Relaxed structures: RuPd4NiSi3

In RuPd4NiSi3, every Ni atom was replaced by Co, Ir or Pt. Each began in the structure of RuPd4NiSi3, and the atoms and the lattice relaxed within its symmetry.

RuPd4NiSi3 (Amm2), relaxed in N12 (VASP):
{"group": "Amm2", "cell": {"a": 3.606, "b": 10.673, "c": 6.259}, "sites": [["Ni", "2a", 0, 0, 0.7542], ["Pd", "4d", 0, 0.1356, 0.1249], ["Pd", "4e", 0.5, 0.1934, 0.7884], ["Ru", "2b", 0.5, 0, 0.4085], ["Si", "2b", 0.5, 0, 0.003], ["Si", "4d", 0, 0.152, 0.5038]]}

RuPd4NiSi3 (Amm2), relaxed in r2SCAN (our DFT code):
{"group": "Amm2", "cell": {"a": 3.651, "b": 10.703, "c": 6.224}, "sites": [["Ni", "2a", 0, 0, 0.7578], ["Pd", "4d", 0, 0.136, 0.1263], ["Pd", "4e", 0.5, 0.1873, 0.7803], ["Ru", "2b", 0.5, 0, 0.4109], ["Si", "2b", 0.5, 0, 0.0069], ["Si", "4d", 0, 0.1509, 0.5056]]}

RuPd4NiSi3 (Amm2), relaxed in HSE06 (our DFT code):
{"group": "Amm2", "cell": {"a": 3.671, "b": 10.503, "c": 6.237}, "sites": [["Ni", "2a", 0, 0, 0.7577], ["Pd", "4d", 0, 0.1362, 0.1249], ["Pd", "4e", 0.5, 0.1916, 0.7856], ["Ru", "2b", 0.5, 0, 0.4075], ["Si", "2b", 0.5, 0, 0.0054], ["Si", "4d", 0, 0.1483, 0.5042]]}

RuPd4NiSi3 (Amm2), relaxed in HISS (our DFT code):
{"group": "Amm2", "cell": {"a": 3.661, "b": 10.429, "c": 6.227}, "sites": [["Ni", "2a", 0, 0, 0.7573], ["Pd", "4d", 0, 0.1362, 0.1242], ["Pd", "4e", 0.5, 0.1932, 0.7881], ["Ru", "2b", 0.5, 0, 0.4063], ["Si", "2b", 0.5, 0, 0.0045], ["Si", "4d", 0, 0.1473, 0.5038]]}

RuPd4CoSi3 (Amm2), relaxed in N12 (VASP):
{"group": "Amm2", "cell": {"a": 3.678, "b": 10.655, "c": 6.135}, "sites": [["Co", "2a", 0, 0, 0.2471], ["Pd", "4d", 0, 0.1345, 0.8745], ["Pd", "4e", 0.5, 0.1956, 0.2141], ["Ru", "2b", 0.5, 0, 0.5869], ["Si", "2b", 0.5, 0, 0.0043], ["Si", "4d", 0, 0.1519, 0.4922]]}

RuPd4CoSi3 (Amm2), relaxed in r2SCAN (our DFT code):
{"group": "Amm2", "cell": {"a": 3.707, "b": 10.728, "c": 6.109}, "sites": [["Co", "2a", 0, 0, 0.2455], ["Pd", "4d", 0, 0.1347, 0.8723], ["Pd", "4e", 0.5, 0.1886, 0.2235], ["Ru", "2b", 0.5, 0, 0.5822], ["Si", "2b", 0.5, 0, 0.9991], ["Si", "4d", 0, 0.1518, 0.4908]]}

RuPd4CoSi3 (Amm2), relaxed in HSE06 (our DFT code):
{"group": "Amm2", "cell": {"a": 3.724, "b": 10.611, "c": 6.071}, "sites": [["Co", "2a", 0, 0, 0.2455], ["Pd", "4d", 0, 0.1351, 0.8722], ["Pd", "4e", 0.5, 0.1917, 0.2215], ["Ru", "2b", 0.5, 0, 0.5849], ["Si", "2b", 0.5, 0, 0.0037], ["Si", "4d", 0, 0.1495, 0.4893]]}

RuPd4CoSi3 (Amm2), relaxed in HISS (our DFT code):
{"group": "Amm2", "cell": {"a": 3.721, "b": 10.565, "c": 6.03}, "sites": [["Co", "2a", 0, 0, 0.2486], ["Pd", "4d", 0, 0.1347, 0.8733], ["Pd", "4e", 0.5, 0.1939, 0.2178], ["Ru", "2b", 0.5, 0, 0.5859], ["Si", "2b", 0.5, 0, 0.0053], ["Si", "4d", 0, 0.1492, 0.489]]}

RuPd4IrSi3 (Amm2), relaxed in N12 (VASP):
{"group": "Amm2", "cell": {"a": 3.651, "b": 10.612, "c": 6.464}, "sites": [["Ir", "2a", 0, 0, 0.7477], ["Pd", "4d", 0, 0.1361, 0.1258], ["Pd", "4e", 0.5, 0.2089, 0.8121], ["Ru", "2b", 0.5, 0, 0.3897], ["Si", "2b", 0.5, 0, 0.997], ["Si", "4d", 0, 0.1547, 0.4949]]}

RuPd4IrSi3 (Amm2), relaxed in r2SCAN (our DFT code):
{"group": "Amm2", "cell": {"a": 3.673, "b": 10.413, "c": 6.649}, "sites": [["Ir", "2a", 0, 0, 0.7467], ["Pd", "4d", 0, 0.1365, 0.1216], ["Pd", "4e", 0.5, 0.2185, 0.8323], ["Ru", "2b", 0.5, 0, 0.3787], ["Si", "2b", 0.5, 0, 0.9902], ["Si", "4d", 0, 0.1499, 0.4883]]}

RuPd4IrSi3 (Amm2), relaxed in HSE06 (our DFT code):
{"group": "Amm2", "cell": {"a": 3.644, "b": 10.389, "c": 6.641}, "sites": [["Ir", "2a", 0, 0, 0.7453], ["Pd", "4d", 0, 0.136, 0.1225], ["Pd", "4e", 0.5, 0.2173, 0.8299], ["Ru", "2b", 0.5, 0, 0.3814], ["Si", "2b", 0.5, 0, 0.9908], ["Si", "4d", 0, 0.1507, 0.4889]]}

RuPd4IrSi3 (Amm2), relaxed in HISS (our DFT code):
{"group": "Amm2", "cell": {"a": 3.626, "b": 10.371, "c": 6.621}, "sites": [["Ir", "2a", 0, 0, 0.7435], ["Pd", "4d", 0, 0.1351, 0.1225], ["Pd", "4e", 0.5, 0.2179, 0.8305], ["Ru", "2b", 0.5, 0, 0.3828], ["Si", "2b", 0.5, 0, 0.989], ["Si", "4d", 0, 0.1511, 0.4893]]}

RuPd4PtSi3 (Amm2), relaxed in N12 (VASP):
{"group": "Amm2", "cell": {"a": 3.588, "b": 10.582, "c": 6.638}, "sites": [["Pd", "4d", 0, 0.1371, 0.1243], ["Pd", "4e", 0.5, 0.2097, 0.8182], ["Pt", "2a", 0, 0, 0.7449], ["Ru", "2b", 0.5, 0, 0.3873], ["Si", "2b", 0.5, 0, 0.005], ["Si", "4d", 0, 0.1543, 0.4889]]}

RuPd4PtSi3 (Amm2), relaxed in r2SCAN (our DFT code):
{"group": "Amm2", "cell": {"a": 3.648, "b": 10.386, "c": 6.767}, "sites": [["Pd", "4d", 0, 0.1374, 0.1214], ["Pd", "4e", 0.5, 0.2168, 0.8355], ["Pt", "2a", 0, 0, 0.7429], ["Ru", "2b", 0.5, 0, 0.3795], ["Si", "2b", 0.5, 0, 0.0006], ["Si", "4d", 0, 0.1505, 0.4816]]}

RuPd4PtSi3 (Amm2), relaxed in HSE06 (our DFT code):
{"group": "Amm2", "cell": {"a": 3.596, "b": 10.395, "c": 6.779}, "sites": [["Pd", "4d", 0, 0.1371, 0.1219], ["Pd", "4e", 0.5, 0.2163, 0.8337], ["Pt", "2a", 0, 0, 0.7416], ["Ru", "2b", 0.5, 0, 0.381], ["Si", "2b", 0.5, 0, 0.0014], ["Si", "4d", 0, 0.1514, 0.4824]]}

RuPd4PtSi3 (Amm2), relaxed in HISS (our DFT code):
{"group": "Amm2", "cell": {"a": 3.572, "b": 10.381, "c": 6.767}, "sites": [["Pd", "4d", 0, 0.1365, 0.1219], ["Pd", "4e", 0.5, 0.2168, 0.8338], ["Pt", "2a", 0, 0, 0.7407], ["Ru", "2b", 0.5, 0, 0.3816], ["Si", "2b", 0.5, 0, 0.0004], ["Si", "4d", 0, 0.1515, 0.483]]}
